Relaxed structures from a DFT study of Rh on Si's site in Si3N4 (P31c)

They can include metastable forms and reference structures, such as a clean host or a free molecule. Learned potentials proposed many of the starting structures, and made any amorphous part.

A periodic cell (N48RhSi35, charge -1, atomic moments summing to 1.7 μB), relaxed in r2SCAN:
84
Lattice="3.8763 -6.7139 5.6197 -7.7525 0 5.6197 -3.8763 -6.7139 -5.6197" pbc="T T T"
N -3.883 -6.723 -3.978
N -2.633 -8.817 -2.592
N -6.332 -6.701 -2.6
N -2.633 -4.612 -2.589
N -1.607 -11.122 -1.293
N -5.081 -9.281 -1.299
N -8.799 -6.433 -1.295
N -1.029 -6.406 -1.309
N -5.565 -4.45 -1.251
N -1.168 -2.622 -1.279
Si -3.553 -8.435 -1.152
N -3.872 -6.732 -1.16
Si -5.502 -6.174 -1.154
Si -2.564 -5.607 -1.153
Si -0.158 -7.237 -0.06
Si -1.379 -9.994 0.02
Si -6.187 -9.604 -0.008
Si -7.998 -7.284 -0.017
Si -5.247 -3.27 -0.015
Si -2.325 -2.892 -0.014
N -2.699 -8.985 0.166
N -6.371 -6.759 0.2
N -2.687 -4.567 0.209
N -0.807 -6.727 1.403
N -5.597 -9.037 1.536
N -8.799 -7.005 1.505
N -5.037 -4.008 1.542
N -1.708 -2.309 1.515
Si 0.306 -11.738 1.65
N -1.169 -10.839 1.551
Si -10.317 -7.837 1.637
Si -5.547 -7.296 1.633
Si -3.596 -4.973 1.645
Si -1.636 -0.579 1.631
N -4.037 -6.58 1.668
Rh -2.39 -7.733 1.848
N -3.91 -11.239 2.486
N -7.757 -4.467 2.485
N 0.041 -4.381 2.566
Si -4.109 -12.911 2.801
Si -2.331 -10.626 2.827
Si -5.225 -10.156 2.812
Si -7.992 -6.156 2.788
Si -0.142 -6.061 2.8
Si -6.187 -3.81 2.806
Si 1.625 -3.78 2.834
Si -9.115 -3.446 2.812
Si -1.357 -3.409 2.814
N -6.509 -11.322 3.025
N -6.375 -6.715 3.026
N 1.467 -6.661 3.012
N -2.622 -4.579 3.017
N -6.549 -2.131 3.049
N -2.754 -9.031 3.198
N -0.999 -6.391 4.306
N -5.562 -4.412 4.325
Si -6.44 -12.306 4.45
N -5.092 -9.348 4.364
N -3.85 -6.736 4.446
Si -5.475 -6.149 4.398
Si 2.274 -6.126 4.445
Si -2.547 -5.599 4.419
Si -3.616 -8.454 4.522
Si -7.447 -1.71 4.463
N -7.773 -8.947 5.346
N -0.017 -8.947 5.266
N -3.894 -2.255 5.295
Si -6.217 -9.611 5.64
Si -0.214 -7.262 5.589
Si -5.236 -3.29 5.613
N -6.548 -11.305 5.846
N -6.246 -6.774 5.779
N 1.427 -6.733 5.819
N -2.66 -4.589 5.817
N -6.519 -2.134 5.842
N -2.66 -8.85 5.883
N -1.018 -7.05 7.132
N -5.021 -4.094 7.147
N -5.577 -9.029 7.163
Si -5.49 -7.291 7.243
Si -2.554 -7.845 7.278
N -3.857 -6.717 7.267
Si -3.548 -5.016 7.25
N -3.866 -6.727 10.087

A periodic cell (N48RhSi35, charge +1), relaxed in r2SCAN:
84
Lattice="3.8763 -6.7139 5.6197 -7.7525 0 5.6197 -3.8763 -6.7139 -5.6197" pbc="T T T"
N -3.881 -6.72 -3.972
N -2.654 -8.832 -2.574
N -6.331 -6.671 -2.607
N -2.629 -4.602 -2.591
N -1.684 -11.107 -1.267
N -5.049 -9.324 -1.279
N -8.798 -6.421 -1.298
N -1.028 -6.405 -1.292
N -5.573 -4.427 -1.255
N -1.165 -2.615 -1.278
Si -3.579 -8.401 -1.166
N -3.884 -6.71 -1.16
Si -5.517 -6.154 -1.161
Si -2.565 -5.59 -1.167
Si -0.157 -7.283 -0.092
Si -1.337 -9.993 0.016
Si -6.197 -9.611 -0.01
Si -8.01 -7.28 -0.023
Si -5.238 -3.27 -0.006
Si -2.31 -2.886 -0.009
N -2.637 -8.85 0.209
N -6.378 -6.749 0.193
N -2.668 -4.574 0.219
N -1.149 -10.82 1.539
N -5.586 -9.037 1.529
N -8.794 -7.015 1.517
N -0.849 -6.952 1.482
N -5.043 -4.044 1.543
N -1.706 -2.309 1.529
Si 0.326 -11.741 1.645
Si -10.317 -7.836 1.646
Si -5.599 -7.314 1.614
N -4.023 -6.612 1.583
Si -3.582 -4.936 1.644
Si -1.634 -0.576 1.635
Rh -2.505 -7.72 1.831
N -3.898 -11.204 2.48
N -7.755 -4.464 2.49
N 0.019 -4.434 2.509
Si -4.11 -12.891 2.8
Si -2.304 -10.65 2.808
Si -5.244 -10.165 2.804
Si -7.993 -6.147 2.787
Si -0.142 -6.098 2.837
Si -6.193 -3.806 2.818
Si 1.6 -3.796 2.822
Si -9.108 -3.436 2.814
Si -1.349 -3.422 2.806
N -6.52 -11.315 3.026
N -6.356 -6.701 3.021
N 1.463 -6.673 3.024
N -2.615 -4.608 3.018
N -6.543 -2.124 3.049
N -2.654 -8.976 3.164
N -5.044 -9.35 4.343
N -1.022 -6.423 4.309
N -5.561 -4.406 4.332
Si -6.439 -12.308 4.448
N -3.855 -6.734 4.405
Si -5.491 -6.133 4.416
Si -2.549 -5.594 4.445
Si -3.599 -8.437 4.539
Si 2.264 -6.128 4.463
Si -7.446 -1.701 4.466
N -7.739 -8.971 5.291
N -0.011 -8.956 5.286
N -3.894 -2.252 5.295
Si -6.177 -9.626 5.629
Si -0.216 -7.274 5.611
Si -5.24 -3.284 5.62
N -6.534 -11.307 5.843
N -6.284 -6.752 5.802
N 1.419 -6.734 5.829
N -2.665 -4.589 5.828
N -6.518 -2.126 5.849
N -2.644 -8.841 5.879
N -1.025 -7.029 7.138
N -5.571 -9.028 7.153
N -5.031 -4.091 7.155
Si -2.552 -7.834 7.285
Si -5.491 -7.296 7.251
N -3.867 -6.716 7.251
Si -3.563 -5.015 7.255
N -3.872 -6.714 10.083

A periodic cell (N48RhSi35, charge +3), relaxed in r2SCAN:
84
Lattice="3.8763 -6.7139 5.6197 -7.7525 0 5.6197 -3.8763 -6.7139 -5.6197" pbc="T T T"
N -3.881 -6.715 -3.936
N -2.656 -8.83 -2.571
N -6.329 -6.665 -2.59
N -2.624 -4.602 -2.58
N -1.684 -11.105 -1.265
N -5.052 -9.327 -1.277
N -8.789 -6.411 -1.284
N -1.027 -6.404 -1.28
N -1.164 -2.611 -1.272
Si -3.591 -8.415 -1.183
Si -2.544 -5.574 -1.153
N -5.577 -4.409 -1.25
N -3.89 -6.702 -1.123
Si -5.54 -6.128 -1.144
Si -0.148 -7.282 -0.089
Si -1.319 -10.011 0.016
Si -6.196 -9.61 -0.004
Si -8.009 -7.276 -0.011
Si -5.238 -3.256 -0.001
Si -2.31 -2.873 -0.007
N -2.638 -8.857 0.2
N -6.37 -6.744 0.213
N -2.666 -4.566 0.226
N -1.151 -10.814 1.549
N -5.581 -9.041 1.537
N -8.789 -7.008 1.528
N -0.839 -6.958 1.505
N -5.048 -4.046 1.544
N -1.708 -2.308 1.535
Si -5.617 -7.333 1.638
N -4 -6.632 1.581
Si -3.58 -4.909 1.645
Si 0.324 -11.717 1.659
Si -10.296 -7.838 1.655
Si -1.65 -0.586 1.653
Rh -2.486 -7.745 1.766
N -3.896 -11.195 2.486
N -7.754 -4.459 2.495
N 0.021 -4.433 2.509
Si -4.112 -12.88 2.807
Si -2.307 -10.639 2.812
Si -5.243 -10.165 2.814
Si -7.994 -6.136 2.795
Si -6.193 -3.8 2.823
Si 1.6 -3.796 2.821
Si -9.103 -3.429 2.819
Si -1.349 -3.424 2.804
Si -0.139 -6.089 2.861
N -6.517 -11.316 3.04
N -6.352 -6.694 3.037
N 1.465 -6.671 3.04
N -2.617 -4.609 3.021
N -2.647 -8.948 3.15
N -6.546 -2.119 3.056
N -5.044 -9.346 4.35
N -1.023 -6.415 4.322
N -5.564 -4.394 4.339
N -3.867 -6.72 4.405
Si -5.503 -6.11 4.434
Si -6.422 -12.299 4.463
Si -3.604 -8.433 4.542
Si 2.254 -6.117 4.479
Si -2.541 -5.583 4.454
Si -7.444 -1.714 4.476
N -7.743 -8.968 5.294
N -0.01 -8.947 5.29
N -3.888 -2.244 5.303
Si -6.174 -9.62 5.636
Si -0.219 -7.267 5.622
Si -5.236 -3.276 5.623
N -6.283 -6.747 5.817
N 1.423 -6.731 5.845
N -2.671 -4.586 5.836
N -6.541 -11.3 5.854
N -2.642 -8.823 5.88
N -6.512 -2.115 5.858
N -1.023 -7.021 7.148
N -5.574 -9.024 7.162
N -5.028 -4.081 7.159
Si -2.539 -7.832 7.295
Si -5.5 -7.301 7.268
N -3.867 -6.709 7.272
Si -3.564 -4.997 7.269
N -3.871 -6.711 10.117

A periodic cell (N48RhSi35, charge +3, atomic moments summing to 1.5 μB), relaxed in r2SCAN:
84
Lattice="3.8763 -6.7139 5.6197 -7.7525 0 5.6197 -3.8763 -6.7139 -5.6197" pbc="T T T"
N -3.881 -6.722 -3.963
N -2.65 -8.834 -2.576
N -6.329 -6.665 -2.604
N -2.631 -4.603 -2.587
N -1.689 -11.111 -1.274
N -5.043 -9.337 -1.276
N -8.79 -6.416 -1.296
N -1.029 -6.407 -1.292
N -5.578 -4.414 -1.26
N -1.168 -2.616 -1.278
Si -3.596 -8.407 -1.198
Si -5.538 -6.136 -1.157
Si -2.55 -5.576 -1.163
N -3.888 -6.704 -1.141
Si -0.143 -7.274 -0.103
Si -1.311 -10.024 0.003
Si -6.199 -9.616 -0.008
Si -8.006 -7.281 -0.024
Si -5.242 -3.265 -0.007
Si -2.312 -2.881 -0.008
N -2.619 -8.84 0.195
N -6.372 -6.745 0.2
N -2.664 -4.575 0.223
N -1.153 -10.82 1.537
N -5.578 -9.042 1.526
N -8.787 -7.01 1.517
N -0.844 -6.961 1.487
N -5.05 -4.051 1.538
N -1.708 -2.315 1.534
Si -10.295 -7.84 1.642
Si -5.625 -7.332 1.624
N -4.01 -6.631 1.576
Si -3.581 -4.911 1.643
Si -1.651 -0.589 1.641
Si 0.326 -11.726 1.65
Rh -2.49 -7.74 1.776
N -3.899 -11.198 2.47
N -7.757 -4.461 2.491
N 0.017 -4.44 2.506
Si -4.111 -12.887 2.797
Si -2.308 -10.651 2.804
Si -5.248 -10.166 2.804
Si -7.991 -6.141 2.785
Si -6.192 -3.805 2.818
Si 1.6 -3.805 2.809
Si -9.109 -3.433 2.811
Si -1.353 -3.433 2.802
Si -0.141 -6.1 2.856
N -6.522 -11.316 3.033
N -6.353 -6.701 3.028
N 1.462 -6.678 3.031
N -2.619 -4.617 3.019
N -2.654 -8.957 3.141
N -6.545 -2.124 3.051
N -5.046 -9.349 4.34
N -1.027 -6.43 4.313
N -5.561 -4.401 4.331
N -3.863 -6.728 4.4
Si -5.498 -6.119 4.423
Si -6.422 -12.301 4.452
Si -3.605 -8.435 4.54
Si 2.249 -6.128 4.469
Si -2.544 -5.591 4.451
Si -7.447 -1.721 4.468
N -7.746 -8.964 5.283
N -0.012 -8.958 5.287
N -3.888 -2.25 5.293
Si -6.174 -9.623 5.631
Si -0.22 -7.278 5.614
Si -5.233 -3.284 5.615
N -6.546 -11.302 5.843
N -6.282 -6.748 5.81
N 1.419 -6.739 5.835
N -2.667 -4.592 5.833
N -2.645 -8.833 5.875
N -6.515 -2.124 5.851
N -1.023 -7.025 7.14
N -5.03 -4.092 7.149
N -5.577 -9.028 7.154
Si -2.541 -7.837 7.289
Si -5.501 -7.303 7.26
N -3.868 -6.717 7.274
Si -3.564 -5.005 7.261
N -3.871 -6.715 10.105

A periodic cell (N48RhSi35, charge -3), relaxed in r2SCAN:
84
Lattice="3.8763 -6.7139 5.6197 -7.7525 0 5.6197 -3.8763 -6.7139 -5.6197" pbc="T T T"
N -3.863 -6.737 -3.985
N -2.646 -8.855 -2.556
N -6.31 -6.697 -2.573
N -2.602 -4.637 -2.599
N -5.081 -9.313 -1.297
N -8.794 -6.433 -1.29
N -1.009 -6.406 -1.275
N -1.166 -2.599 -1.309
N -1.641 -11.093 -1.242
N -3.834 -6.772 -1.211
N -5.507 -4.535 -1.178
Si -3.544 -8.465 -1.086
Si -5.465 -6.233 -1.062
Si -2.549 -5.617 -1.136
Si -6.263 -9.642 -0.062
Si -5.274 -3.173 -0.108
Si -8.023 -7.342 -0.028
Si -2.314 -2.843 -0.035
Si -1.425 -9.944 0.105
Si -0.225 -7.251 0.06
N -6.406 -6.904 0.186
N -2.641 -4.503 0.174
N -2.751 -8.93 0.307
N -4.263 -6.286 1.341
N -5.789 -9.137 1.506
N -8.806 -7.053 1.515
N -0.903 -6.924 1.517
N -4.991 -3.781 1.532
N -1.677 -2.293 1.508
Si 0.334 -11.754 1.639
N -1.144 -10.885 1.561
Si -5.489 -7.379 1.642
Si -3.615 -4.832 1.581
Si -10.324 -7.875 1.667
Si -1.624 -0.565 1.655
Rh -3.185 -7.753 2.156
N -3.845 -11.193 2.522
N -7.733 -4.485 2.473
N 0.035 -4.433 2.538
Si -4.073 -12.877 2.82
Si -5.217 -10.149 2.775
Si -7.981 -6.192 2.802
Si -0.183 -6.154 2.756
Si -6.165 -3.779 2.771
Si -9.096 -3.46 2.795
Si -1.334 -3.422 2.795
Si -2.227 -10.631 2.902
Si 1.603 -3.816 2.855
N -6.484 -11.354 2.995
N -6.394 -6.795 3.017
N 1.486 -6.644 3.025
N -2.632 -4.548 2.984
N -6.559 -2.109 3.066
N -2.279 -9.072 3.433
N -3.819 -6.788 4.204
N -5.061 -9.387 4.348
N -0.969 -6.333 4.339
Si -5.499 -6.204 4.349
Si -2.535 -5.613 4.342
N -5.591 -4.454 4.298
Si -6.427 -12.306 4.437
Si -3.537 -8.539 4.422
Si 2.272 -6.099 4.459
Si -7.455 -1.696 4.467
N -3.972 -2.305 5.216
N -7.785 -8.961 5.349
N 0.009 -8.884 5.256
Si -6.214 -9.605 5.621
Si -0.205 -7.215 5.603
Si -5.283 -3.34 5.601
N -6.53 -11.308 5.833
N -6.245 -6.792 5.769
N 1.444 -6.71 5.842
N -2.734 -4.635 5.754
N -2.714 -8.811 5.913
N -6.55 -2.161 5.856
N -5.575 -9.037 7.158
Si -5.505 -7.294 7.242
N -1.013 -7.012 7.152
N -3.871 -6.716 7.232
Si -3.557 -5.021 7.229
N -5.036 -4.102 7.156
Si -2.551 -7.828 7.285
N -3.863 -6.712 10.089

A periodic cell (N48RhSi35, charge -3, atomic moments summing to 1.7 μB), relaxed in r2SCAN:
84
Lattice="3.8763 -6.7139 5.6197 -7.7525 0 5.6197 -3.8763 -6.7139 -5.6197" pbc="T T T"
N -3.871 -6.738 -3.989
N -2.663 -8.877 -2.62
N -6.332 -6.736 -2.589
N -2.614 -4.64 -2.596
N -1.593 -11.135 -1.312
N -5.096 -9.306 -1.324
N -8.801 -6.417 -1.298
N -1.039 -6.421 -1.26
N -1.177 -2.608 -1.294
Si -3.542 -8.494 -1.155
N -3.847 -6.801 -1.201
N -5.46 -4.583 -1.237
Si -5.475 -6.257 -1.122
Si -2.579 -5.628 -1.135
Si -1.378 -10 0.024
Si -6.213 -9.598 -0.036
Si -8.034 -7.303 -0.024
Si -2.336 -2.872 -0.022
N -2.712 -9.042 0.143
Si -0.25 -7.278 0.063
N -6.422 -6.821 0.186
N -2.67 -4.54 0.189
N -1.134 -10.885 1.528
N -5.639 -9.037 1.515
N -8.81 -7.03 1.521
N -0.935 -6.991 1.55
N -4.157 -6.454 1.478
N -5.052 -3.873 1.459
N -1.672 -2.311 1.499
Si 0.337 -11.754 1.632
Si -10.326 -7.867 1.642
Si -5.563 -7.273 1.628
Si -3.667 -4.905 1.582
Si -1.632 -0.581 1.636
Rh -2.873 -7.966 2.014
N -3.829 -11.166 2.535
N -7.756 -4.477 2.488
N 0.011 -4.464 2.534
Si -6.174 -3.777 2.737
Si -4.074 -12.858 2.816
Si -5.198 -10.128 2.795
Si -8.01 -6.171 2.827
Si -0.217 -6.177 2.786
Si 1.588 -3.84 2.819
Si -9.113 -3.453 2.804
Si -1.365 -3.445 2.786
Si -2.199 -10.602 2.883
N -6.482 -11.309 2.997
N -6.407 -6.751 3.04
N 1.448 -6.681 3.037
N -2.669 -4.561 2.984
N -6.555 -2.109 3.065
N -2.175 -9.118 3.642
N -5.036 -9.327 4.333
N -5.599 -4.412 4.289
Si -6.437 -12.293 4.43
Si -3.521 -8.423 4.433
N -3.879 -6.692 4.44
N -1.007 -6.338 4.357
Si -5.52 -6.156 4.406
Si 2.267 -6.128 4.444
Si -2.571 -5.576 4.387
Si -7.457 -1.704 4.46
N -7.759 -8.97 5.322
N 0.006 -8.887 5.292
N -3.934 -2.271 5.27
Si -1.462 -9.853 5.387
Si -6.184 -9.594 5.61
Si -0.222 -7.219 5.617
Si -5.264 -3.313 5.586
N -6.514 -11.301 5.829
N -6.308 -6.758 5.804
N 1.433 -6.704 5.839
N -2.687 -4.575 5.801
N -6.529 -2.141 5.834
N -2.745 -8.781 5.948
N -5.045 -4.103 7.128
N -5.578 -9.03 7.158
N -1.029 -6.98 7.16
Si -3.56 -5.003 7.238
Si -2.566 -7.808 7.301
Si -5.521 -7.285 7.251
N -3.888 -6.689 7.29
N -3.862 -6.717 10.092

A periodic cell (N48RhSi35, charge -2, atomic moments summing to 0.9 μB), relaxed in r2SCAN:
84
Lattice="3.8763 -6.7139 5.6197 -7.7525 0 5.6197 -3.8763 -6.7139 -5.6197" pbc="T T T"
N -3.889 -6.722 -3.977
N -2.625 -8.797 -2.582
N -6.333 -6.754 -2.588
N -2.634 -4.61 -2.584
N -1.591 -11.106 -1.27
N -5.085 -9.267 -1.296
N -8.799 -6.449 -1.288
N -1.026 -6.409 -1.324
N -5.594 -4.433 -1.28
N -1.154 -2.626 -1.271
N -3.877 -6.719 -1.165
Si -5.508 -6.168 -1.164
Si -3.553 -8.425 -1.127
Si -2.556 -5.616 -1.15
Si -1.407 -9.959 0.044
Si -6.181 -9.605 0.001
Si -7.985 -7.285 -0.013
Si -0.162 -7.203 -0.038
Si -5.243 -3.282 -0.028
Si -2.317 -2.906 -0.013
N -2.721 -8.964 0.196
N -6.363 -6.742 0.206
N -2.686 -4.573 0.205
N -0.774 -6.607 1.37
N -5.617 -9.031 1.528
N -8.796 -7.005 1.502
N -5.031 -4.022 1.528
N -1.702 -2.319 1.511
N -1.178 -10.818 1.57
Si -10.315 -7.831 1.638
Si -5.51 -7.3 1.631
Si -3.581 -5.016 1.641
Si -1.636 -0.592 1.632
Si 0.291 -11.733 1.662
N -3.999 -6.617 1.7
Rh -2.267 -7.759 1.953
N -3.913 -11.352 2.423
N -7.757 -4.468 2.48
N 0.06 -4.353 2.616
Si -4.115 -12.98 2.8
Si -2.399 -10.635 2.795
Si -5.049 -10.08 2.818
Si -7.983 -6.162 2.784
Si -0.123 -6.042 2.782
Si -6.182 -3.817 2.796
Si -9.114 -3.445 2.819
Si -1.356 -3.405 2.828
Si 1.646 -3.76 2.857
N -6.448 -11.295 3.021
N -3.202 -9.147 3.043
N -6.367 -6.707 3.018
N 1.491 -6.632 3.017
N -2.621 -4.573 3.017
N -6.555 -2.135 3.026
N -0.999 -6.418 4.284
N -5.561 -4.405 4.324
Si -6.424 -12.275 4.436
N -5.157 -9.353 4.434
Si -5.47 -6.147 4.392
Si -2.546 -5.609 4.409
Si -3.686 -8.465 4.508
N -3.851 -6.735 4.458
Si 2.292 -6.11 4.452
Si -7.436 -1.701 4.453
N -0.007 -8.964 5.241
N -3.89 -2.254 5.289
N -7.8 -8.921 5.387
Si -0.208 -7.281 5.573
Si -5.226 -3.29 5.62
Si -6.264 -9.604 5.679
N -2.649 -8.844 5.823
N -6.229 -6.776 5.77
N 1.432 -6.742 5.814
N -2.651 -4.593 5.807
N -6.514 -2.132 5.839
N -6.566 -11.304 5.863
N -1.008 -7.112 7.121
N -5.595 -9.018 7.194
Si -2.56 -7.858 7.245
Si -5.483 -7.275 7.243
N -5.002 -4.082 7.161
N -3.843 -6.709 7.266
Si -3.503 -4.996 7.272
N -3.848 -6.715 10.085

A periodic cell (N48RhSi35, charge -2, atomic moments summing to 2.5 μB), relaxed in r2SCAN:
84
Lattice="3.8763 -6.7139 5.6197 -7.7525 0 5.6197 -3.8763 -6.7139 -5.6197" pbc="T T T"
N -3.879 -6.725 -3.98
N -2.647 -8.839 -2.613
N -6.329 -6.704 -2.595
N -2.625 -4.63 -2.587
N -1.568 -11.135 -1.307
N -5.119 -9.276 -1.327
N -8.8 -6.423 -1.301
N -1.033 -6.406 -1.269
N -1.173 -2.619 -1.281
Si -3.571 -8.471 -1.175
N -3.872 -6.758 -1.168
N -5.534 -4.467 -1.23
Si -5.501 -6.184 -1.141
Si -2.573 -5.62 -1.135
Si -1.377 -10.005 0.015
Si -6.202 -9.599 -0.021
Si -8.025 -7.288 -0.023
Si -0.154 -7.244 -0.007
Si -5.258 -3.24 -0.025
Si -2.331 -2.889 -0.015
N -2.768 -9.114 0.109
N -6.413 -6.768 0.186
N -2.694 -4.561 0.212
N -1.152 -10.846 1.549
N -5.619 -9.028 1.528
N -8.813 -7.01 1.513
N -0.718 -6.866 1.498
N -1.695 -2.313 1.508
Si 0.315 -11.737 1.644
Si -10.325 -7.848 1.634
Si -5.604 -7.28 1.63
N -4.167 -6.496 1.622
Si -3.631 -4.951 1.641
N -5.034 -3.933 1.551
Si -1.632 -0.58 1.64
Rh -2.528 -7.711 1.678
N -3.872 -11.199 2.511
N -7.761 -4.472 2.495
N 0.037 -4.412 2.573
Si -4.09 -12.877 2.807
Si -5.214 -10.142 2.803
Si -8.015 -6.162 2.815
Si -0.126 -6.109 2.827
Si -6.192 -3.797 2.802
Si 1.621 -3.804 2.836
Si -9.12 -3.449 2.811
Si -1.362 -3.43 2.802
Si -2.28 -10.566 2.856
N -6.493 -11.316 3.013
N -6.415 -6.741 3.045
N 1.503 -6.665 3.038
N -2.633 -4.583 3.008
N -6.555 -2.122 3.06
N -2.559 -8.984 3.274
N -5.064 -9.328 4.345
N -0.981 -6.361 4.343
N -5.573 -4.42 4.318
Si -6.433 -12.297 4.444
N -3.844 -6.731 4.425
Si -5.474 -6.164 4.387
Si -2.543 -5.601 4.407
Si -3.557 -8.446 4.485
Si 2.295 -6.126 4.458
Si -7.452 -1.709 4.465
N -7.773 -8.951 5.32
N -0.012 -8.927 5.274
N -3.916 -2.258 5.292
Si -6.206 -9.594 5.622
Si -0.209 -7.245 5.605
Si -5.246 -3.304 5.608
N -6.529 -11.297 5.841
N -6.226 -6.782 5.775
N 1.438 -6.727 5.831
N -2.671 -4.583 5.807
N -6.525 -2.144 5.839
N -2.675 -8.835 5.907
N -1.012 -7.026 7.148
N -5.026 -4.1 7.142
N -5.578 -9.03 7.163
Si -5.488 -7.29 7.25
Si -3.546 -5.011 7.244
Si -2.548 -7.835 7.289
N -3.851 -6.708 7.275
N -3.847 -6.726 10.101

A periodic cell (N48RhSi35, atomic moments summing to 0.8 μB), relaxed in r2SCAN:
84
Lattice="3.8763 -6.7139 5.6197 -7.7525 0 5.6197 -3.8763 -6.7139 -5.6197" pbc="T T T"
N -3.891 -6.718 -3.973
N -2.663 -8.829 -2.598
N -6.336 -6.692 -2.6
N -2.638 -4.606 -2.583
N -1.67 -11.106 -1.274
N -5.045 -9.322 -1.279
N -8.796 -6.424 -1.299
N -1.031 -6.403 -1.295
N -5.578 -4.428 -1.258
N -1.17 -2.623 -1.272
Si -3.563 -8.404 -1.165
N -3.889 -6.712 -1.161
Si -5.521 -6.156 -1.157
Si -2.57 -5.601 -1.155
Si -0.131 -7.281 -0.108
Si -1.342 -9.975 0.008
Si -6.19 -9.611 -0.006
Si -8.005 -7.282 -0.021
Si -5.249 -3.27 -0.008
Si -2.319 -2.897 -0.002
N -2.601 -8.835 0.159
N -6.378 -6.751 0.203
N -2.68 -4.583 0.226
N -1.159 -10.803 1.545
N -5.605 -9.041 1.538
N -8.801 -7.011 1.511
N -0.757 -6.938 1.451
N -5.049 -4.037 1.54
N -1.707 -2.314 1.53
Si -10.323 -7.833 1.635
Si -5.588 -7.311 1.636
Si -1.641 -0.582 1.637
Si 0.308 -11.734 1.651
N -4.055 -6.618 1.671
Si -3.606 -4.978 1.651
Rh -2.416 -7.692 1.818
N -3.901 -11.214 2.479
N -7.764 -4.463 2.489
N 0.025 -4.426 2.511
Si -4.107 -12.895 2.797
Si -2.324 -10.602 2.818
Si -5.236 -10.159 2.812
Si -8.002 -6.148 2.789
Si -0.123 -6.097 2.818
Si -6.197 -3.807 2.81
Si 1.604 -3.791 2.819
Si -9.119 -3.44 2.817
Si -1.352 -3.427 2.812
N -6.514 -11.319 3.029
N -6.385 -6.713 3.036
N 1.482 -6.666 3.026
N -2.62 -4.604 3.015
N -6.552 -2.127 3.048
N -2.733 -8.971 3.173
N -1.009 -6.417 4.297
N -5.563 -4.405 4.324
N -5.065 -9.357 4.36
N -3.854 -6.728 4.439
Si -5.479 -6.136 4.403
Si -2.547 -5.598 4.435
Si -6.437 -12.309 4.452
Si -3.615 -8.44 4.529
Si 2.272 -6.12 4.463
Si -7.451 -1.704 4.464
N -7.73 -8.972 5.277
N -0.014 -8.958 5.283
N -3.89 -2.253 5.291
Si -6.186 -9.631 5.636
Si -0.214 -7.273 5.6
Si -5.237 -3.285 5.613
N -6.254 -6.758 5.786
N 1.421 -6.734 5.827
N -2.659 -4.592 5.825
N -6.517 -2.127 5.84
N -6.538 -11.313 5.852
N -2.653 -8.84 5.879
N -1.023 -7.035 7.133
N -5.025 -4.09 7.149
N -5.58 -9.027 7.162
Si -5.487 -7.291 7.246
Si -2.553 -7.838 7.282
N -3.86 -6.715 7.263
Si -3.555 -5.015 7.255
N -3.869 -6.718 10.09

A periodic cell (N48RhSi35, charge +2, atomic moments summing to 0.8 μB), relaxed in r2SCAN:
84
Lattice="3.8763 -6.7139 5.6197 -7.7525 0 5.6197 -3.8763 -6.7139 -5.6197" pbc="T T T"
N -3.881 -6.72 -3.938
N -2.654 -8.833 -2.572
N -6.331 -6.67 -2.6
N -2.628 -4.604 -2.586
N -1.686 -11.108 -1.269
N -5.053 -9.33 -1.283
N -8.794 -6.419 -1.296
N -1.028 -6.409 -1.288
N -5.576 -4.419 -1.259
N -1.164 -2.614 -1.28
Si -3.587 -8.42 -1.177
Si -5.539 -6.14 -1.154
Si -2.548 -5.578 -1.162
N -3.888 -6.709 -1.129
Si -0.149 -7.287 -0.094
Si -1.325 -10.007 0.012
Si -6.201 -9.616 -0.013
Si -8.014 -7.282 -0.021
Si -5.241 -3.262 -0.011
Si -2.308 -2.876 -0.014
N -2.635 -8.854 0.202
N -6.377 -6.75 0.202
N -2.665 -4.568 0.218
N -1.149 -10.821 1.54
N -5.582 -9.045 1.526
N -8.792 -7.014 1.521
N -0.838 -6.956 1.494
N -5.05 -4.046 1.536
N -1.708 -2.311 1.53
Si 0.328 -11.729 1.649
Si -10.305 -7.842 1.648
Si -5.619 -7.332 1.624
N -4.011 -6.625 1.552
Si -3.583 -4.913 1.635
Si -1.646 -0.583 1.642
Rh -2.484 -7.734 1.792
N -3.899 -11.206 2.476
N -7.756 -4.463 2.49
N 0.021 -4.434 2.506
Si -4.114 -12.892 2.798
Si -2.308 -10.651 2.802
Si -5.245 -10.17 2.805
Si -7.993 -6.142 2.787
Si -6.195 -3.803 2.817
Si 1.602 -3.8 2.817
Si -9.107 -3.433 2.812
Si -1.35 -3.427 2.8
Si -0.136 -6.093 2.852
N -6.52 -11.318 3.03
N -6.354 -6.7 3.025
N 1.466 -6.675 3.03
N -2.619 -4.614 3.011
N -6.546 -2.123 3.049
N -2.655 -8.966 3.143
N -5.045 -9.351 4.341
N -1.023 -6.423 4.312
N -5.562 -4.401 4.331
N -3.861 -6.73 4.378
Si -5.498 -6.122 4.42
Si -2.545 -5.59 4.444
Si -6.431 -12.306 4.452
Si -3.603 -8.438 4.53
Si 2.259 -6.126 4.469
Si -7.445 -1.708 4.468
N -7.74 -8.972 5.29
N -0.011 -8.954 5.283
N -3.892 -2.251 5.295
Si -6.174 -9.628 5.63
Si -0.216 -7.273 5.614
Si -5.239 -3.282 5.619
N -6.535 -11.308 5.846
N -6.282 -6.751 5.805
N 1.421 -6.733 5.836
N -2.67 -4.593 5.828
N -2.645 -8.831 5.87
N -6.518 -2.123 5.852
N -1.025 -7.03 7.138
N -5.573 -9.027 7.152
N -3.867 -6.715 7.25
N -5.029 -4.09 7.153
Si -2.549 -7.835 7.286
Si -5.494 -7.299 7.256
Si -3.564 -5.011 7.259
N -3.872 -6.714 10.105
